Relaxed structures: GeSi3O8

A uniaxial stress strained GeSi3O8 along [100]. Positive strain is tensile. Indices refer to the conventional cell of the ordered crystal (P2/m). On the tetragonal axes of the simpler crystal in which Si and Ge aren't told apart, [100] is of the type <100>. The atoms and the rest of the lattice relaxed, so that the only stress is the imposed one.

GeSi3O8 (P2/m), relaxed in PBE (GPAW):
{"group": "P2/m", "cell": {"a": 4.303, "b": 2.757, "c": 8.631, "beta": 90.23}, "sites": [["Ge", "1e", 0.5, 0.5, 0], ["O", "2m", 0.295, 0, 0.897], ["O", "2m", 0.3078, 0, 0.4052], ["O", "2n", 0.1855, 0.5, 0.1629], ["O", "2n", 0.1946, 0.5, 0.6487], ["Si", "1h", 0.5, 0.5, 0.5], ["Si", "2m", 0.0006, 0, 0.2571]]}

GeSi3O8 (P2/m), -1.2% uniaxial strain along [100], relaxed in PBE (GPAW):
{"group": "P2/m", "cell": {"a": 4.25, "b": 2.762, "c": 8.673, "beta": 90.23}, "sites": [["Ge", "1e", 0.5, 0.5, 0], ["O", "2m", 0.2913, 0, 0.8985], ["O", "2m", 0.3041, 0, 0.4067], ["O", "2n", 0.1894, 0.5, 0.1644], ["O", "2n", 0.1982, 0.5, 0.6501], ["Si", "1h", 0.5, 0.5, 0.5], ["Si", "2m", 0.0006, 0, 0.2572]]}

GeSi3O8 (P2/m), -2.4% uniaxial strain along [100], relaxed in PBE (GPAW):
{"group": "P2/m", "cell": {"a": 4.199, "b": 2.767, "c": 8.716, "beta": 90.23}, "sites": [["Ge", "1e", 0.5, 0.5, 0], ["O", "2m", 0.2876, 0, 0.8999], ["O", "2m", 0.3006, 0, 0.4081], ["O", "2n", 0.1933, 0.5, 0.166], ["O", "2n", 0.2018, 0.5, 0.6515], ["Si", "1h", 0.5, 0.5, 0.5], ["Si", "2m", 0.0006, 0, 0.2572]]}

GeSi3O8 (P2/m), -3.6% uniaxial strain along [100], relaxed in PBE (GPAW):
{"group": "P2/m", "cell": {"a": 4.147, "b": 2.772, "c": 8.758, "beta": 90.23}, "sites": [["Ge", "1e", 0.5, 0.5, 0], ["O", "2m", 0.2842, 0, 0.9011], ["O", "2m", 0.2973, 0, 0.4094], ["O", "2n", 0.1971, 0.5, 0.1674], ["O", "2n", 0.205, 0.5, 0.6527], ["Si", "1h", 0.5, 0.5, 0.5], ["Si", "2m", 0.0007, 0, 0.2572]]}

GeSi3O8 (P2/m), -3.6% uniaxial strain along [100], other dimensions held, relaxed in PBE (GPAW):
{"group": "P2/m", "cell": {"a": 4.147, "b": 2.757, "c": 8.632, "beta": 90.23}, "sites": [["Ge", "1e", 0.5, 0.5, 0], ["O", "2m", 0.2846, 0, 0.9003], ["O", "2m", 0.2983, 0, 0.4084], ["O", "2n", 0.1964, 0.5, 0.1662], ["O", "2n", 0.2039, 0.5, 0.6519], ["Si", "1h", 0.5, 0.5, 0.5], ["Si", "2m", 0.0006, 0, 0.2571]]}
